Relaxed structures from a DFT study of Pt on Mo's site in MoS2 (P63/mmc)

They can include metastable forms and reference structures, such as a clean host or a free molecule. Learned potentials proposed many of the starting structures, and made any amorphous part.

A periodic cell (Mo17PtS36), relaxed in r2SCAN+rVV10:
54
Lattice="9.5196 0 0 4.7598 8.2442 0 0 0 12.4361" pbc="T T T"
S 1.848 0.745 1.373
S 4.802 0.908 1.532
S 7.856 0.943 1.491
S 4.747 6.399 1.544
S 3.086 3.676 1.6
S 6.303 3.727 1.585
S 8.008 6.328 1.552
S 11.096 6.377 1.579
S 9.464 3.566 1.76
Pt 9.696 1.347 2.865
Mo 3.183 1.786 3.078
Mo 6.276 1.919 3.103
Mo 4.706 4.593 3.125
Mo 6.442 7.279 3.054
Mo 9.54 7.323 3.123
Mo 12.668 7.362 3.08
Mo 7.851 4.612 3.216
Mo 11.029 4.612 3.217
S 8.032 1.095 4.516
S 1.676 0.845 4.611
S 4.758 6.462 4.627
S 4.77 0.919 4.662
S 3.126 3.635 4.68
S 6.256 3.694 4.717
S 7.938 6.464 4.711
S 11.145 6.492 4.686
S 9.469 3.892 4.843
S 3.17 1.839 7.768
S 6.344 1.841 7.768
S 9.518 1.84 7.77
S 4.752 4.592 7.766
S 7.927 4.588 7.766
S 11.101 4.591 7.763
S 6.341 7.337 7.77
S 9.519 7.338 7.767
S 12.689 7.34 7.768
Mo 1.588 0.928 9.325
Mo 4.762 0.928 9.321
Mo 7.935 0.931 9.324
Mo 3.172 3.678 9.319
Mo 6.345 3.679 9.32
Mo 9.52 3.678 9.317
Mo 4.758 6.426 9.321
Mo 7.935 6.423 9.319
Mo 11.108 6.424 9.32
S 3.173 1.844 10.873
S 6.342 1.844 10.873
S 9.518 1.843 10.876
S 4.752 4.589 10.873
S 7.93 4.586 10.873
S 11.1 4.588 10.873
S 6.344 7.33 10.872
S 9.517 7.334 10.873
S 12.687 7.337 10.876

A periodic cell (Mo17PtS36, atomic moments summing to 1.7 μB), relaxed in r2SCAN+rVV10:
54
Lattice="9.5196 0 0 4.7598 8.2442 0 0 0 12.4361" pbc="T T T"
S 1.776 0.824 1.434
S 7.759 0.857 1.434
S 4.767 0.889 1.514
S 4.768 6.4 1.54
S 3.143 3.699 1.595
S 6.375 3.712 1.596
S 7.991 6.35 1.56
S 11.064 6.351 1.568
S 9.508 3.557 1.768
Pt 9.528 1.333 2.849
Mo 3.241 1.838 3.084
Mo 6.268 1.855 3.085
Mo 4.754 4.597 3.123
Mo 6.417 7.308 3.062
Mo 9.524 7.326 3.127
Mo 12.639 7.322 3.069
Mo 7.918 4.633 3.23
Mo 11.097 4.621 3.218
S 7.94 0.995 4.548
S 1.607 0.955 4.561
S 4.766 6.461 4.629
S 4.764 0.911 4.68
S 3.187 3.661 4.691
S 6.321 3.667 4.7
S 7.926 6.492 4.714
S 11.13 6.483 4.701
S 9.505 3.897 4.854
S 3.171 1.84 7.768
S 6.346 1.84 7.768
S 9.519 1.84 7.77
S 4.759 4.592 7.766
S 7.931 4.589 7.765
S 11.106 4.589 7.764
S 6.344 7.34 7.769
S 9.52 7.338 7.767
S 12.694 7.34 7.768
Mo 1.59 0.93 9.325
Mo 4.764 0.928 9.321
Mo 7.938 0.93 9.324
Mo 3.177 3.679 9.319
Mo 6.35 3.679 9.32
Mo 9.523 3.679 9.317
Mo 4.764 6.426 9.321
Mo 7.937 6.423 9.319
Mo 11.111 6.424 9.319
S 3.176 1.844 10.873
S 6.344 1.843 10.873
S 9.519 1.844 10.877
S 4.758 4.589 10.874
S 7.934 4.587 10.872
S 11.103 4.588 10.872
S 6.348 7.333 10.873
S 9.519 7.334 10.872
S 12.69 7.335 10.874

A periodic cell (Mo17PtS36, charge +2), relaxed in r2SCAN+rVV10:
54
Lattice="9.5196 0 0 4.7598 8.2442 0 0 0 12.4361" pbc="T T T"
S 4.758 0.92 1.548
S 9.516 3.831 1.498
S 4.758 6.327 1.535
S 7.928 6.445 1.516
S 11.102 6.444 1.528
S 1.516 0.896 1.621
S 8.027 0.902 1.614
S 3.15 3.629 1.561
S 6.372 3.636 1.559
Mo 3.177 1.796 3.116
Mo 6.34 1.803 3.111
Pt 9.499 2.098 3.107
Mo 4.758 4.531 3.109
Mo 11.087 4.631 3.106
Mo 7.936 4.661 3.107
Mo 6.312 7.201 3.117
Mo 12.72 7.217 3.106
Mo 9.51 7.349 3.109
S 1.528 0.883 4.63
S 8.023 0.898 4.604
S 4.764 0.917 4.676
S 3.149 3.635 4.66
S 6.375 3.637 4.659
S 9.515 3.829 4.711
S 4.753 6.324 4.684
S 7.938 6.439 4.706
S 11.103 6.443 4.685
S 3.168 1.823 7.772
S 6.347 1.823 7.768
S 9.52 1.831 7.774
S 4.759 4.571 7.776
S 7.931 4.577 7.772
S 11.108 4.579 7.773
S 6.345 7.33 7.773
S 9.52 7.327 7.774
S 12.693 7.322 7.773
Mo 1.591 0.916 9.327
Mo 4.763 0.916 9.323
Mo 7.938 0.916 9.323
Mo 3.177 3.66 9.326
Mo 6.352 3.658 9.324
Mo 9.523 3.666 9.324
Mo 4.765 6.411 9.325
Mo 7.935 6.414 9.324
Mo 11.111 6.414 9.327
S 3.173 1.826 10.882
S 6.349 1.822 10.878
S 9.518 1.83 10.876
S 4.76 4.57 10.875
S 7.932 4.577 10.873
S 11.105 4.576 10.877
S 6.346 7.325 10.88
S 9.519 7.326 10.876
S 12.695 7.326 10.877

A periodic cell (Mo17PtS36, charge -2), relaxed in r2SCAN+rVV10:
54
Lattice="9.5196 0 0 4.7598 8.2442 0 0 0 12.4361" pbc="T T T"
S 1.781 0.846 1.434
S 7.747 0.87 1.434
S 4.767 0.887 1.479
S 4.769 6.421 1.54
S 3.156 3.705 1.58
S 6.353 3.722 1.577
S 7.991 6.335 1.56
S 11.057 6.338 1.556
S 9.511 3.483 1.795
Pt 9.52 1.242 2.867
Mo 3.29 1.861 3.08
Mo 6.224 1.88 3.08
Mo 4.752 4.616 3.115
Mo 6.443 7.318 3.063
Mo 9.525 7.319 3.12
Mo 12.607 7.316 3.065
Mo 7.902 4.603 3.21
Mo 11.115 4.609 3.2
S 1.612 0.987 4.542
S 7.92 1.01 4.534
S 4.764 6.478 4.626
S 4.766 0.903 4.705
S 3.196 3.674 4.679
S 6.302 3.685 4.69
S 7.931 6.465 4.7
S 11.117 6.457 4.698
S 9.505 3.818 4.844
S 3.173 1.842 7.749
S 9.519 1.841 7.748
S 4.759 4.597 7.743
S 7.933 4.589 7.743
S 11.106 4.589 7.741
S 6.344 7.341 7.75
S 9.522 7.339 7.745
S 12.694 7.342 7.747
S 6.348 1.843 7.75
Mo 1.589 0.93 9.309
Mo 4.764 0.93 9.305
Mo 7.937 0.929 9.309
Mo 3.175 3.681 9.304
Mo 6.348 3.68 9.304
Mo 9.523 3.677 9.3
Mo 4.762 6.426 9.305
Mo 7.937 6.421 9.302
Mo 11.11 6.421 9.303
S 3.176 1.847 10.86
S 6.346 1.847 10.861
S 9.521 1.843 10.867
S 4.759 4.592 10.863
S 7.935 4.587 10.861
S 11.103 4.588 10.862
S 6.349 7.334 10.86
S 9.52 7.334 10.858
S 12.69 7.335 10.862

A periodic cell (Mo17PtS36, charge -1, atomic moments summing to 0.8 μB), relaxed in r2SCAN+rVV10:
54
Lattice="9.5196 0 0 4.7598 8.2442 0 0 0 12.4361" pbc="T T T"
S 1.809 0.811 1.42
S 4.782 0.892 1.502
S 7.769 0.895 1.462
S 3.135 3.697 1.595
S 6.344 3.73 1.59
S 8.001 6.336 1.561
S 4.76 6.417 1.55
S 11.07 6.355 1.572
S 9.505 3.513 1.795
Pt 9.567 1.269 2.871
Mo 3.262 1.835 3.084
Mo 6.238 1.895 3.094
Mo 4.74 4.611 3.125
Mo 6.443 7.306 3.063
Mo 9.531 7.325 3.127
Mo 12.627 7.336 3.077
Mo 7.89 4.612 3.222
Mo 11.085 4.617 3.212
S 7.95 1.038 4.534
S 1.643 0.935 4.57
S 4.764 6.478 4.627
S 4.768 0.908 4.698
S 3.177 3.657 4.682
S 6.29 3.694 4.705
S 7.936 6.473 4.71
S 11.125 6.473 4.7
S 9.494 3.852 4.844
S 3.172 1.841 7.766
S 6.346 1.843 7.766
S 9.519 1.841 7.766
S 4.756 4.595 7.762
S 7.931 4.59 7.759
S 11.104 4.59 7.758
S 6.343 7.34 7.767
S 9.521 7.339 7.763
S 12.692 7.342 7.764
Mo 1.59 0.93 9.323
Mo 4.764 0.93 9.319
Mo 7.937 0.931 9.322
Mo 3.175 3.68 9.318
Mo 6.348 3.681 9.318
Mo 9.523 3.679 9.315
Mo 4.762 6.427 9.32
Mo 7.937 6.424 9.316
Mo 11.11 6.424 9.317
S 3.175 1.845 10.873
S 6.344 1.846 10.873
S 9.519 1.844 10.876
S 4.756 4.591 10.873
S 7.934 4.588 10.871
S 11.102 4.588 10.872
S 6.347 7.334 10.873
S 9.519 7.334 10.871
S 12.689 7.337 10.874

A periodic cell (Mo17PtS36, charge +1, atomic moments summing to 0.9 μB), relaxed in r2SCAN+rVV10:
54
Lattice="9.5196 0 0 4.7598 8.2442 0 0 0 12.4361" pbc="T T T"
S 1.796 0.775 1.392
S 4.786 0.902 1.536
S 7.834 0.902 1.462
S 4.752 6.386 1.535
S 3.106 3.676 1.597
S 6.341 3.707 1.595
S 7.997 6.34 1.557
S 11.088 6.371 1.575
S 9.487 3.596 1.731
Pt 9.634 1.396 2.852
Mo 3.183 1.795 3.082
Mo 6.292 1.875 3.099
Mo 4.728 4.585 3.125
Mo 6.416 7.29 3.056
Mo 9.537 7.326 3.127
Mo 12.669 7.346 3.076
Mo 7.9 4.627 3.232
Mo 11.047 4.615 3.216
S 8.002 1.044 4.548
S 1.63 0.886 4.594
S 4.759 6.45 4.634
S 4.764 0.92 4.663
S 3.139 3.644 4.688
S 6.293 3.676 4.713
S 7.926 6.484 4.713
S 11.147 6.492 4.692
S 9.486 3.921 4.864
S 3.17 1.838 7.766
S 6.346 1.838 7.766
S 9.519 1.839 7.769
S 4.755 4.59 7.766
S 7.927 4.588 7.769
S 11.104 4.591 7.766
S 6.343 7.338 7.769
S 9.518 7.337 7.766
S 12.692 7.34 7.766
Mo 1.589 0.927 9.324
Mo 4.762 0.927 9.319
Mo 7.936 0.929 9.323
Mo 3.174 3.677 9.318
Mo 6.346 3.676 9.319
Mo 9.521 3.677 9.318
Mo 4.76 6.424 9.32
Mo 7.935 6.422 9.319
Mo 11.108 6.424 9.319
S 3.175 1.843 10.871
S 6.343 1.843 10.871
S 9.519 1.842 10.877
S 4.755 4.587 10.873
S 7.931 4.586 10.873
S 11.101 4.588 10.873
S 6.345 7.33 10.871
S 9.518 7.334 10.872
S 12.689 7.335 10.873

A periodic cell (Mo17PtS36), relaxed in r2SCAN+rVV10:
54
Lattice="9.5196 0 0 4.7598 8.2442 0 0 0 12.4361" pbc="T T T"
S 1.733 0.804 1.446
S 9.502 3.874 1.438
S 3.205 3.682 1.546
S 7.962 6.436 1.478
S 4.847 0.921 1.578
S 6.36 3.622 1.595
S 4.728 6.426 1.593
S 11.152 6.495 1.575
S 8.075 0.989 1.801
Pt 9.98 2.113 2.879
Mo 3.213 1.793 3.07
Mo 4.768 4.577 3.13
Mo 11.094 4.644 3.066
Mo 7.871 4.696 3.094
Mo 6.401 7.206 3.094
Mo 9.51 7.328 3.122
Mo 6.333 1.811 3.222
Mo 12.678 7.31 3.224
S 1.549 0.873 4.554
S 3.151 3.651 4.631
S 9.474 3.684 4.561
S 4.703 0.904 4.693
S 6.362 3.675 4.697
S 4.777 6.398 4.701
S 7.949 6.427 4.727
S 11.065 6.373 4.695
S 7.749 0.799 4.868
S 3.175 1.833 7.766
S 6.35 1.836 7.766
S 9.525 1.835 7.768
S 4.761 4.58 7.767
S 7.938 4.58 7.768
S 11.11 4.581 7.766
S 6.349 7.333 7.768
S 9.526 7.334 7.766
S 12.698 7.33 7.766
Mo 1.593 0.923 9.325
Mo 4.769 0.923 9.32
Mo 7.941 0.921 9.319
Mo 3.181 3.669 9.32
Mo 6.352 3.668 9.321
Mo 9.528 3.669 9.323
Mo 4.765 6.417 9.32
Mo 7.941 6.418 9.318
Mo 11.116 6.418 9.32
S 3.18 1.835 10.876
S 6.353 1.832 10.877
S 9.522 1.834 10.88
S 4.764 4.582 10.876
S 7.933 4.583 10.87
S 11.113 4.585 10.874
S 6.348 7.326 10.871
S 9.526 7.331 10.872
S 12.697 7.333 10.876

A periodic cell (Mo17PtS36), relaxed in r2SCAN+rVV10:
54
Lattice="9.5196 0 0 4.7598 8.2442 0 0 0 12.4361" pbc="T T T"
S 1.764 0.732 1.492
S 7.967 6.331 1.543
S 4.777 0.853 1.562
S 7.917 0.951 1.596
S 3.095 3.6 1.594
S 6.276 3.654 1.566
S 9.463 3.675 1.581
S 4.742 6.372 1.584
S 11.107 6.372 1.576
Pt 9.677 1.253 3.104
Mo 3.172 1.728 3.125
Mo 6.266 1.858 3.128
Mo 4.698 4.533 3.128
Mo 7.841 4.553 3.138
Mo 11.01 4.554 3.141
Mo 6.444 7.221 3.123
Mo 9.528 7.261 3.129
Mo 12.652 7.308 3.124
S 7.934 0.964 4.639
S 1.746 0.742 4.743
S 4.771 0.854 4.69
S 3.1 3.597 4.667
S 6.269 3.649 4.697
S 9.464 3.706 4.708
S 7.961 6.343 4.718
S 4.742 6.374 4.666
S 11.112 6.384 4.684
S 3.169 1.837 7.791
S 6.341 1.839 7.792
S 9.516 1.837 7.791
S 4.75 4.587 7.79
S 7.927 4.584 7.79
S 11.098 4.586 7.788
S 6.34 7.329 7.794
S 9.516 7.333 7.791
S 12.687 7.335 7.79
Mo 1.587 0.924 9.344
Mo 4.76 0.925 9.344
Mo 7.933 0.926 9.344
Mo 3.17 3.674 9.343
Mo 6.344 3.675 9.344
Mo 9.519 3.674 9.343
Mo 4.756 6.421 9.345
Mo 7.933 6.418 9.344
Mo 11.105 6.42 9.344
S 3.169 1.838 10.896
S 6.341 1.838 10.896
S 9.516 1.837 10.897
S 4.75 4.585 10.897
S 7.928 4.583 10.897
S 11.098 4.585 10.899
S 6.341 7.328 10.895
S 9.515 7.332 10.896
S 12.685 7.335 10.898

A periodic cell (Mo17PtS36, charge -2), relaxed in r2SCAN+rVV10:
54
Lattice="9.5196 0 0 4.7598 8.2442 0 0 0 12.4361" pbc="T T T"
S 4.768 0.881 1.491
S 7.967 6.392 1.529
S 1.715 0.895 1.556
S 7.82 0.927 1.557
S 3.175 3.675 1.562
S 6.328 3.688 1.555
S 9.491 3.668 1.554
S 4.764 6.437 1.569
S 11.082 6.368 1.551
Pt 9.52 1.193 3.106
Mo 3.29 1.84 3.11
Mo 6.219 1.861 3.11
Mo 4.752 4.599 3.107
Mo 7.898 4.604 3.109
Mo 11.108 4.569 3.113
Mo 6.455 7.303 3.108
Mo 9.517 7.308 3.109
Mo 12.603 7.308 3.108
S 4.763 6.436 4.649
S 1.71 0.896 4.662
S 4.765 0.877 4.727
S 7.822 0.93 4.654
S 3.178 3.675 4.659
S 6.328 3.689 4.66
S 9.493 3.672 4.669
S 7.966 6.391 4.689
S 11.083 6.37 4.667
S 3.174 1.831 7.774
S 6.345 1.831 7.774
S 9.517 1.83 7.769
S 4.757 4.582 7.767
S 7.934 4.576 7.767
S 11.101 4.575 7.766
S 6.344 7.323 7.772
S 9.52 7.326 7.77
S 12.69 7.325 7.771
Mo 1.589 0.916 9.327
Mo 4.764 0.917 9.33
Mo 7.937 0.917 9.327
Mo 3.173 3.668 9.327
Mo 6.348 3.668 9.327
Mo 9.521 3.666 9.327
Mo 4.761 6.413 9.328
Mo 7.936 6.41 9.326
Mo 11.108 6.407 9.328
S 3.172 1.83 10.883
S 6.347 1.831 10.884
S 9.519 1.829 10.884
S 4.757 4.579 10.885
S 7.932 4.575 10.887
S 11.1 4.574 10.889
S 6.345 7.324 10.882
S 9.518 7.321 10.883
S 12.689 7.325 10.884

A periodic cell (Mo37PtS76), relaxed in r2SCAN+rVV10:
114
Lattice="-11.1062 -8.2442 0 1.5866 -13.7404 0 -3.1732 -5.4962 12.4361" pbc="T T T"
S -9.281 -7.482 1.393
S -1.621 -15.582 1.541
S -3.194 -12.821 1.542
S -0.088 -12.834 1.484
S -7.862 -10.162 1.528
S -11.113 -10.103 1.53
S -6.425 -18.317 1.611
S -7.966 -15.598 1.619
S -4.78 -15.586 1.571
S -6.345 -12.854 1.565
S -9.528 -12.845 1.567
S -4.742 -10.086 1.564
S -1.6 -10.015 1.597
S -6.292 -7.342 1.558
S -3.174 -7.304 1.575
S -0.014 -7.326 1.604
S -4.789 -4.566 1.57
S -1.603 -4.57 1.561
S -9.574 -18.425 1.785
Pt -9.379 -20.663 2.882
Mo -6.301 -20.194 3.094
Mo -4.79 -17.407 3.136
Mo -6.348 -14.66 3.132
Mo -3.178 -14.652 3.115
Mo -0.041 -14.651 3.071
Mo -11.114 -11.904 3.107
Mo -7.926 -11.939 3.119
Mo -4.763 -11.922 3.12
Mo -1.672 -11.834 3.11
Mo -9.43 -9.229 3.054
Mo -6.327 -9.187 3.109
Mo -3.193 -9.133 3.14
Mo -4.757 -6.394 3.126
Mo -1.601 -6.374 3.136
Mo -3.188 -3.647 3.118
Mo -8.004 -17.377 3.244
Mo -9.539 -14.637 3.157
Mo -0.069 -9.101 3.228
S 0.066 -12.703 4.533
S -7.855 -21.135 4.603
S -11.104 -10.049 4.624
S -6.375 -18.36 4.7
S -3.189 -18.303 4.684
S -4.761 -15.577 4.684
S -11.15 -15.493 4.73
S -7.932 -15.511 4.72
S -1.582 -15.544 4.665
S -9.537 -12.798 4.689
S -6.343 -12.834 4.686
S -3.179 -12.827 4.684
S -7.908 -10.112 4.667
S -4.769 -10.088 4.682
S -1.649 -10.058 4.719
S -6.327 -7.347 4.664
S -3.188 -7.297 4.694
S -1.601 -4.54 4.68
S -9.57 -18.101 4.857
S -11.105 -22.896 7.774
S -9.516 -20.15 7.776
S -6.345 -20.153 7.776
S -11.107 -17.404 7.777
S -7.929 -17.402 7.775
S -4.757 -17.402 7.778
S -1.582 -17.403 7.779
S -12.692 -14.655 7.778
S -9.516 -14.657 7.776
S -6.341 -14.655 7.778
S -3.168 -14.655 7.779
S -11.104 -11.907 7.775
S -7.929 -11.908 7.776
S -4.755 -11.909 7.778
S -1.582 -11.909 7.777
S -9.517 -9.158 7.775
S -6.345 -9.16 7.776
S -3.172 -9.16 7.777
S -4.759 -6.41 7.777
Mo -9.519 -23.814 9.329
Mo -11.103 -21.068 9.334
Mo -7.932 -21.068 9.333
Mo -12.692 -18.322 9.334
Mo -9.517 -18.319 9.33
Mo -6.345 -18.32 9.332
Mo -3.17 -18.32 9.334
Mo -11.104 -15.574 9.331
Mo -7.929 -15.573 9.332
Mo -4.756 -15.571 9.334
Mo -1.583 -15.572 9.334
Mo -12.689 -12.825 9.334
Mo -9.516 -12.824 9.329
Mo -6.343 -12.824 9.333
Mo -3.17 -12.825 9.335
Mo -7.932 -10.076 9.331
Mo -4.759 -10.078 9.332
Mo -6.346 -7.329 9.332
Mo -3.173 -7.33 9.331
S -11.104 -22.899 10.89
S -7.933 -22.9 10.887
S -12.689 -20.152 10.891
S -9.517 -20.15 10.889
S -6.345 -20.151 10.887
S -11.103 -17.406 10.887
S -7.931 -17.403 10.888
S -4.758 -17.402 10.887
S -1.581 -17.404 10.891
S -12.69 -14.661 10.884
S -9.516 -14.655 10.886
S -6.343 -14.654 10.89
S -3.167 -14.656 10.893
S -11.099 -11.904 10.883
S -7.93 -11.907 10.887
S -4.756 -11.908 10.89
S -6.346 -9.16 10.887
S -3.172 -9.161 10.888
S -4.759 -6.413 10.887

A periodic cell (Mo37PtS76), relaxed in r2SCAN+rVV10:
114
Lattice="-11.1062 -8.2442 0 1.5866 -13.7404 0 -3.1732 -5.4962 12.4361" pbc="T T T"
S -9.297 -7.462 1.398
S -1.631 -15.595 1.53
S -0.11 -12.856 1.464
S -3.196 -12.824 1.539
S -11.114 -10.103 1.521
S -7.866 -10.147 1.518
S -6.413 -18.313 1.614
S -7.961 -15.593 1.608
S -4.782 -15.586 1.566
S -9.526 -12.837 1.555
S -6.34 -12.845 1.554
S -4.736 -10.076 1.556
S -1.586 -10.022 1.593
S -6.301 -7.337 1.552
S -3.174 -7.308 1.571
S -0.007 -7.328 1.608
S -4.793 -4.573 1.57
S -1.607 -4.574 1.553
S -9.56 -18.433 1.797
Pt -9.417 -20.701 2.884
Mo -9.435 -9.223 3.047
Mo -6.3 -20.178 3.099
Mo -4.786 -17.403 3.137
Mo -6.347 -14.651 3.128
Mo -3.186 -14.659 3.107
Mo -0.06 -14.666 3.06
Mo -9.532 -14.628 3.148
Mo -11.116 -11.906 3.097
Mo -7.926 -11.929 3.106
Mo -4.76 -11.914 3.111
Mo -1.666 -11.849 3.103
Mo -6.329 -9.185 3.104
Mo -3.183 -9.137 3.135
Mo -4.76 -6.405 3.126
Mo -1.604 -6.377 3.132
Mo -3.192 -3.655 3.113
Mo -7.992 -17.36 3.241
Mo -0.047 -9.108 3.229
S 0.038 -12.746 4.543
S -7.866 -21.128 4.603
S -11.109 -10.052 4.612
S -6.367 -18.353 4.701
S -3.185 -18.307 4.682
S -4.762 -15.568 4.681
S -1.589 -15.554 4.661
S -11.143 -15.484 4.724
S -7.929 -15.496 4.72
S -9.533 -12.787 4.676
S -6.339 -12.82 4.674
S -3.181 -12.828 4.674
S -7.913 -10.106 4.658
S -4.765 -10.084 4.676
S -1.637 -10.066 4.714
S -6.331 -7.351 4.667
S -3.183 -7.302 4.692
S -1.596 -4.541 4.673
S -9.553 -18.095 4.852
S -11.105 -22.897 7.779
S -9.518 -20.151 7.78
S -6.344 -20.152 7.78
S -11.107 -17.405 7.783
S -7.929 -17.402 7.782
S -4.757 -17.402 7.784
S -1.584 -17.404 7.785
S -12.692 -14.656 7.783
S -9.515 -14.658 7.78
S -6.34 -14.655 7.784
S -3.169 -14.656 7.784
S -11.105 -11.907 7.779
S -7.928 -11.908 7.78
S -4.755 -11.909 7.784
S -1.583 -11.91 7.783
S -9.517 -9.158 7.777
S -6.343 -9.16 7.781
S -3.171 -9.161 7.784
S -4.759 -6.41 7.783
Mo -9.517 -23.812 9.332
Mo -11.102 -21.067 9.338
Mo -7.931 -21.067 9.335
Mo -12.69 -18.32 9.34
Mo -9.516 -18.318 9.335
Mo -6.344 -18.319 9.338
Mo -3.17 -18.318 9.34
Mo -11.102 -15.572 9.336
Mo -7.928 -15.571 9.337
Mo -4.754 -15.569 9.34
Mo -1.582 -15.57 9.339
Mo -12.688 -12.822 9.338
Mo -9.515 -12.822 9.332
Mo -6.342 -12.822 9.338
Mo -3.168 -12.824 9.341
Mo -7.931 -10.074 9.335
Mo -4.757 -10.075 9.338
Mo -6.345 -7.327 9.336
Mo -3.172 -7.328 9.336
S -11.103 -22.901 10.894
S -7.933 -22.9 10.89
S -12.688 -20.154 10.896
S -9.516 -20.152 10.892
S -6.346 -20.153 10.891
S -11.103 -17.405 10.892
S -7.931 -17.404 10.892
S -4.759 -17.402 10.893
S -1.582 -17.404 10.897
S -12.689 -14.661 10.889
S -9.516 -14.654 10.89
S -6.344 -14.655 10.895
S -3.167 -14.657 10.897
S -11.098 -11.904 10.886
S -7.932 -11.907 10.89
S -4.757 -11.908 10.895
S -6.346 -9.161 10.891
S -3.172 -9.16 10.893
S -4.759 -6.414 10.892

A periodic cell (Mo37PtS76, charge -2), relaxed in r2SCAN+rVV10:
114
Lattice="-11.1062 -8.2442 0 1.5866 -13.7404 0 -3.1732 -5.4962 12.4361" pbc="T T T"
S -0.198 -12.887 1.45
S -1.649 -15.62 1.531
S -3.247 -12.842 1.524
S -11.104 -10.092 1.536
S -7.875 -10.126 1.532
S -9.321 -7.39 1.452
S -6.268 -7.344 1.53
S -6.364 -18.283 1.602
S -7.957 -15.613 1.614
S -4.788 -15.581 1.571
S -9.522 -12.841 1.57
S -6.368 -12.846 1.56
S -4.739 -10.086 1.571
S -1.565 -10.038 1.602
S 0.02 -7.362 1.612
S -3.141 -7.326 1.573
S -4.764 -4.594 1.574
S -1.581 -4.586 1.562
S -9.522 -18.502 1.811
Pt -9.519 -20.763 2.88
Mo -6.193 -20.122 3.098
Mo -4.758 -17.4 3.134
Mo -6.367 -14.65 3.133
Mo -3.197 -14.662 3.11
Mo -0.09 -14.688 3.059
Mo -11.105 -11.901 3.106
Mo -7.93 -11.917 3.119
Mo -4.785 -11.934 3.118
Mo -1.74 -11.88 3.095
Mo -9.426 -9.192 3.06
Mo -6.326 -9.17 3.11
Mo -3.165 -9.149 3.135
Mo -4.728 -6.434 3.126
Mo -1.567 -6.397 3.134
Mo -3.176 -3.671 3.116
Mo -7.9 -17.388 3.23
Mo -9.521 -14.649 3.157
Mo -0.031 -9.136 3.228
S -7.903 -21.006 4.534
S -0.031 -12.763 4.532
S -11.106 -10.039 4.615
S -6.303 -18.329 4.705
S -3.16 -18.329 4.677
S -4.766 -15.569 4.679
S -1.605 -15.574 4.664
S -11.114 -15.529 4.725
S -7.927 -15.533 4.726
S -9.53 -12.797 4.682
S -6.363 -12.827 4.685
S -3.22 -12.845 4.69
S -7.917 -10.078 4.668
S -4.763 -10.091 4.671
S -1.623 -10.089 4.704
S -6.297 -7.351 4.692
S -3.151 -7.321 4.691
S -1.579 -4.558 4.675
S -9.521 -18.172 4.857
S -11.107 -22.898 7.776
S -9.521 -20.152 7.774
S -6.348 -20.153 7.773
S -11.106 -17.406 7.772
S -7.932 -17.405 7.77
S -4.756 -17.402 7.779
S -1.585 -17.405 7.781
S -12.693 -14.655 7.778
S -9.518 -14.656 7.774
S -6.342 -14.656 7.779
S -3.17 -14.656 7.781
S -11.106 -11.907 7.777
S -7.931 -11.908 7.776
S -4.757 -11.909 7.78
S -1.585 -11.911 7.778
S -9.521 -9.158 7.773
S -6.345 -9.161 7.775
S -3.173 -9.16 7.776
S -4.759 -6.41 7.778
Mo -9.52 -23.815 9.332
Mo -11.105 -21.07 9.336
Mo -7.934 -21.068 9.332
Mo -12.692 -18.322 9.334
Mo -9.52 -18.321 9.328
Mo -6.347 -18.32 9.332
Mo -3.173 -18.321 9.338
Mo -11.105 -15.575 9.33
Mo -7.931 -15.574 9.33
Mo -4.757 -15.571 9.336
Mo -1.585 -15.573 9.337
Mo -12.691 -12.825 9.337
Mo -9.518 -12.824 9.332
Mo -6.345 -12.825 9.335
Mo -3.171 -12.827 9.338
Mo -7.934 -10.076 9.331
Mo -4.76 -10.078 9.334
Mo -6.347 -7.329 9.331
Mo -3.174 -7.329 9.333
S -11.106 -22.902 10.895
S -7.933 -22.899 10.889
S -12.691 -20.152 10.894
S -9.519 -20.151 10.89
S -6.347 -20.152 10.886
S -11.105 -17.406 10.887
S -7.934 -17.404 10.886
S -4.763 -17.402 10.89
S -1.585 -17.406 10.897
S -12.69 -14.661 10.889
S -9.517 -14.658 10.887
S -6.346 -14.656 10.891
S -3.168 -14.658 10.898
S -11.101 -11.905 10.888
S -7.932 -11.906 10.889
S -4.758 -11.909 10.893
S -6.347 -9.161 10.888
S -3.172 -9.161 10.89
S -4.761 -6.416 10.89
